Relaxed structures: Au8InSn2

Biaxial strain was applied to Au8InSn2 in the (001) plane. Positive strain is tensile. Indices refer to the conventional cell of the ordered crystal (C2/m). The atoms and the rest of the lattice relaxed, so that the only stress is the imposed one.

Au8InSn2 (C2/m), -0.75% biaxial strain in the (001) plane, relaxed in PBEsol:
{"group": "C2/m", "cell": {"a": 15.134, "b": 4.104, "c": 6.769, "beta": 104.05}, "sites": [["Au", "4i", 0.0409, 0.5, 0.7231], ["Au", "4i", 0.0895, 0, 0.4478], ["Au", "4i", 0.1342, 0.5, 0.1746], ["Au", "4i", 0.1788, 0, 0.9083], ["In", "2a", 0, 0, 0], ["Sn", "4i", 0.2221, 0.5, 0.6539]]}

Au8InSn2 (C2/m), -1.5% biaxial strain in the (001) plane, relaxed in PBEsol:
{"group": "C2/m", "cell": {"a": 15.012, "b": 4.073, "c": 6.842, "beta": 102.67}, "sites": [["Au", "4i", 0.0411, 0.5, 0.7175], ["Au", "4i", 0.0915, 0, 0.4478], ["Au", "4i", 0.1322, 0.5, 0.1703], ["Au", "4i", 0.1788, 0, 0.9077], ["In", "2a", 0, 0, 0], ["Sn", "4i", 0.2247, 0.5, 0.6579]]}

Au8InSn2 (C2/m), -2.25% biaxial strain in the (001) plane, relaxed in PBEsol:
{"group": "C2/m", "cell": {"a": 14.894, "b": 4.042, "c": 6.932, "beta": 101.73}, "sites": [["Au", "4i", 0.0413, 0.5, 0.7137], ["Au", "4i", 0.0927, 0, 0.4481], ["Au", "4i", 0.1309, 0.5, 0.1674], ["Au", "4i", 0.179, 0, 0.9073], ["In", "2a", 0, 0, 0], ["Sn", "4i", 0.2267, 0.5, 0.661]]}

Au8InSn2 (C2/m), -2.25% biaxial strain in the (001) plane, other dimensions held, relaxed in PBEsol:
{"group": "C2/m", "cell": {"a": 14.919, "b": 4.042, "c": 6.71, "beta": 105.52}, "sites": [["Au", "4i", 0.0422, 0.5, 0.7296], ["Au", "4i", 0.0884, 0, 0.4493], ["Au", "4i", 0.1361, 0.5, 0.1805], ["Au", "4i", 0.1798, 0, 0.9089], ["In", "2a", 0, 0, 0], ["Sn", "4i", 0.2213, 0.5, 0.6495]]}
